CoAgSn2 (Pmn21)

This crystal was derived from CoAgGe2 (Pmn21; itself made from NiGe by substitution) by replacing Ge by Sn.

Method
The geometry is from PBE (420 eV cutoff) under symmetry constraints. Values from the machine-learned potential MACE-MPA-0 and r2SCAN follow a separate relaxation.

Computing times, on virtual CPUs of a shared Intel Xeon (Granite Rapids) server
Method | k-points | One run
PBE | 12×5×5 | 3.1 min on 1 CPU
r2SCAN | 12×5×5 | 5.1 min on 1 CPU
MACE-MPA-0 | n/a | under 1 s on 1 CPU
One run is the wall time to compute the 8-atom cell from scratch, at fixed geometry with those k-points, plus any analysis of its bands, orbitals and charges, which differs between methods.

The density of states is a broadened average over interpolated bands, and can be 20% or more from the value at the Fermi level itself. The properties listed below are for a state with no moment on Co.

Structure
{"space_group": "Pmn21 (No. 31)", "abc_angstrom": [3.334, 6.884, 6.996], "angles": [90, 90, 90], "sites": [["Co", "2a", 0, 0.1892, 0.6463], ["Sn", "2a", 0, 0.8946, 0.4146], ["Sn", "2a", 0, 0.5224, 0.1324], ["Ag", "2a", 0, 0.7741, 0.8067]]}

Properties
Property | Method and value
Formation energy (eV/atom) | PBE gives 0.112, MACE-MPA-0 gives 0.094, r2SCAN gives 0.238
Volume per atom (Å³) | PBE gives 20.07, MACE-MPA-0 gives 20.06, r2SCAN gives 19.61
Bulk modulus (GPa) | MACE-MPA-0 gives 66
Density of states at E_F (states/eV per atom) | PBE gives 0.58, r2SCAN gives 0.51

It has no band gap in PBE.

Stability
At 0 K, MACE-MPA-0 finds no imaginary vibration in a supercell of 64 atoms. In PBE it is unstable against its elements.